Relaxed structures: Ba3V2O8

Hydrostatic pressure was applied to Ba3V2O8. The atoms and the lattice relaxed at each pressure.

Ba3V2O8 (R-3m), relaxed in vdW-DF3-opt1 (Quantum ESPRESSO):
{"group": "R-3m", "cell": {"a": 5.748, "c": 21.335}, "sites": [["Ba", "3a", 0, 0, 0], ["Ba", "6c", 0, 0, 0.2052], ["O", "6c", 0, 0, 0.3274], ["O", "18h", 0.0082, 0.5041, 0.2319], ["V", "6c", 0, 0, 0.4074]]}

Ba3V2O8 (R-3m), relaxed in AM05 (VASP):
{"group": "R-3m", "cell": {"a": 5.776, "c": 21.197}, "sites": [["Ba", "3a", 0, 0, 0], ["Ba", "6c", 0, 0, 0.2051], ["O", "6c", 0, 0, 0.327], ["O", "18h", 0.0097, 0.5049, 0.2323], ["V", "6c", 0, 0, 0.4071]]}

Ba3V2O8 (R-3m), relaxed in LDA (SIESTA):
{"group": "R-3m", "cell": {"a": 5.658, "c": 21.125}, "sites": [["Ba", "3a", 0, 0, 0], ["Ba", "6c", 0, 0, 0.2053], ["O", "6c", 0, 0, 0.3273], ["O", "18h", 0.0053, 0.5026, 0.2315], ["V", "6c", 0, 0, 0.4076]]}

Ba3V2O8 (R-3m), at 4 GPa, relaxed in r2SCAN (our DFT code):
{"group": "R-3m", "cell": {"a": 5.683, "c": 21.161}, "sites": [["Ba", "3a", 0, 0, 0], ["Ba", "6c", 0, 0, 0.2049], ["O", "6c", 0, 0, 0.327], ["O", "18h", 0.0076, 0.5038, 0.2319], ["V", "6c", 0, 0, 0.4071]]}

Ba3V2O8 (R-3m), at 4 GPa, relaxed in PBEsol (our DFT code):
{"group": "R-3m", "cell": {"a": 5.628, "c": 20.995}, "sites": [["Ba", "3a", 0, 0, 0], ["Ba", "6c", 0, 0, 0.2048], ["O", "6c", 0, 0, 0.3263], ["O", "18h", 0.0046, 0.5023, 0.2317], ["V", "6c", 0, 0, 0.407]]}

Ba3V2O8 (R-3m), at 4 GPa, relaxed in vdW-DF3-opt1 (Quantum ESPRESSO):
{"group": "R-3m", "cell": {"a": 5.645, "c": 21.174}, "sites": [["Ba", "3a", 0, 0, 0], ["Ba", "6c", 0, 0, 0.2051], ["O", "6c", 0, 0, 0.3268], ["O", "18h", 0.0046, 0.5023, 0.2315], ["V", "6c", 0, 0, 0.4072]]}

Ba3V2O8 (R-3m), at 4 GPa, relaxed in AM05 (VASP):
{"group": "R-3m", "cell": {"a": 5.66, "c": 21.019}, "sites": [["Ba", "3a", 0, 0, 0], ["Ba", "6c", 0, 0, 0.2048], ["O", "6c", 0, 0, 0.3264], ["O", "18h", 0.0056, 0.5028, 0.2318], ["V", "6c", 0, 0, 0.4071]]}

Ba3V2O8 (R-3m), at 4 GPa, relaxed in r2SCAN+SOC (our DFT code):
{"group": "R-3m", "cell": {"a": 5.683, "c": 21.159}, "sites": [["Ba", "3a", 0, 0, 0], ["Ba", "6c", 0, 0, 0.2049], ["O", "6c", 0, 0, 0.327], ["O", "18h", 0.0076, 0.5038, 0.2319], ["V", "6c", 0, 0, 0.4071]]}

Ba3V2O8 (R-3m), at 4 GPa, relaxed in LDA (SIESTA):
{"group": "R-3m", "cell": {"a": 5.565, "c": 20.979}, "sites": [["Ba", "3a", 0, 0, 0], ["Ba", "6c", 0, 0, 0.2052], ["O", "6c", 0, 0, 0.3267], ["O", "18h", 0.002, 0.501, 0.2312], ["V", "6c", 0, 0, 0.4074]]}

Ba3V2O8 (R-3m), at 8 GPa, relaxed in r2SCAN (our DFT code):
{"group": "R-3m", "cell": {"a": 5.595, "c": 21.02}, "sites": [["Ba", "3a", 0, 0, 0], ["Ba", "6c", 0, 0, 0.2047], ["O", "6c", 0, 0, 0.3264], ["O", "18h", 0.0046, 0.5023, 0.2316], ["V", "6c", 0, 0, 0.4069]]}

Ba3V2O8 (R-3m), at 8 GPa, relaxed in PBEsol (our DFT code):
{"group": "R-3m", "cell": {"a": 5.54, "c": 20.872}, "sites": [["Ba", "3a", 0, 0, 0], ["Ba", "6c", 0, 0, 0.2047], ["O", "6c", 0, 0, 0.3257], ["O", "18h", 0.0016, 0.5008, 0.2314], ["V", "6c", 0, 0, 0.4068]]}

Ba3V2O8 (R-3m), at 8 GPa, relaxed in vdW-DF3-opt1 (Quantum ESPRESSO):
{"group": "R-3m", "cell": {"a": 5.559, "c": 21.047}, "sites": [["Ba", "3a", 0, 0, 0], ["Ba", "6c", 0, 0, 0.205], ["O", "6c", 0, 0, 0.3262], ["O", "18h", 0.0018, 0.5009, 0.2312], ["V", "6c", 0, 0, 0.407]]}

Ba3V2O8 (R-3m), at 8 GPa, relaxed in AM05 (VASP):
{"group": "R-3m", "cell": {"a": 5.567, "c": 20.887}, "sites": [["Ba", "3a", 0, 0, 0], ["Ba", "6c", 0, 0, 0.2047], ["O", "6c", 0, 0, 0.3258], ["O", "18h", 0.0024, 0.5012, 0.2315], ["V", "6c", 0, 0, 0.4069]]}

Ba3V2O8 (R-3m), at 8 GPa, relaxed in r2SCAN+SOC (our DFT code):
{"group": "R-3m", "cell": {"a": 5.596, "c": 21.017}, "sites": [["Ba", "3a", 0, 0, 0], ["Ba", "6c", 0, 0, 0.2047], ["O", "6c", 0, 0, 0.3264], ["O", "18h", 0.0046, 0.5023, 0.2316], ["V", "6c", 0, 0, 0.4069]]}

Ba3V2O8 (R-3m), at 8 GPa, relaxed in LDA (SIESTA):
{"group": "R-3m", "cell": {"a": 5.488, "c": 20.859}, "sites": [["Ba", "3a", 0, 0, 0], ["Ba", "6c", 0, 0, 0.2051], ["O", "6c", 0, 0, 0.326], ["O", "18h", 0.0005, 0.5003, 0.769], ["V", "6c", 0, 0, 0.4072]]}

Ba3V2O8 (R-3m), at 12 GPa, relaxed in r2SCAN (our DFT code) (doubtful: two programs disagree under PBEsol):
{"group": "R-3m", "cell": {"a": 5.521, "c": 20.904}, "sites": [["Ba", "3a", 0, 0, 0], ["Ba", "6c", 0, 0, 0.2047], ["O", "6c", 0, 0, 0.3258], ["O", "18h", 0.0021, 0.501, 0.2314], ["V", "6c", 0, 0, 0.4067]]}

Ba3V2O8 (R-3m), at 12 GPa, relaxed in PBEsol (our DFT code) (doubtful: two programs disagree under PBEsol):
{"group": "R-3m", "cell": {"a": 5.465, "c": 20.768}, "sites": [["Ba", "3a", 0, 0, 0], ["Ba", "6c", 0, 0, 0.2046], ["O", "6c", 0, 0, 0.3251], ["O", "18h", 0.0009, 0.5004, 0.7688], ["V", "6c", 0, 0, 0.4066]]}

Ba3V2O8 (R-3m), at 12 GPa, relaxed in vdW-DF3-opt1 (Quantum ESPRESSO):
{"group": "R-3m", "cell": {"a": 5.486, "c": 20.942}, "sites": [["Ba", "3a", 0, 0, 0], ["Ba", "6c", 0, 0, 0.205], ["O", "6c", 0, 0, 0.3257], ["O", "18h", 0.0006, 0.5003, 0.769], ["V", "6c", 0, 0, 0.4068]]}

Ba3V2O8 (R-3m), at 12 GPa, relaxed in AM05 (VASP):
{"group": "R-3m", "cell": {"a": 5.488, "c": 20.78}, "sites": [["Ba", "3a", 0, 0, 0], ["Ba", "6c", 0, 0, 0.2046], ["O", "6c", 0, 0, 0.3252], ["O", "18h", 0.0002, 0.5001, 0.7687], ["V", "6c", 0, 0, 0.4066]]}

Ba3V2O8 (R-3m), at 12 GPa, relaxed in r2SCAN+SOC (our DFT code):
{"group": "R-3m", "cell": {"a": 5.521, "c": 20.901}, "sites": [["Ba", "3a", 0, 0, 0], ["Ba", "6c", 0, 0, 0.2046], ["O", "6c", 0, 0, 0.3258], ["O", "18h", 0.0021, 0.501, 0.2314], ["V", "6c", 0, 0, 0.4067]]}

Ba3V2O8 (R-3m), at 12 GPa, relaxed in LDA (SIESTA):
{"group": "R-3m", "cell": {"a": 5.42, "c": 20.762}, "sites": [["Ba", "3a", 0, 0, 0], ["Ba", "6c", 0, 0, 0.2051], ["O", "6c", 0, 0, 0.3255], ["O", "18h", 0.0028, 0.5014, 0.7692], ["V", "6c", 0, 0, 0.4069]]}
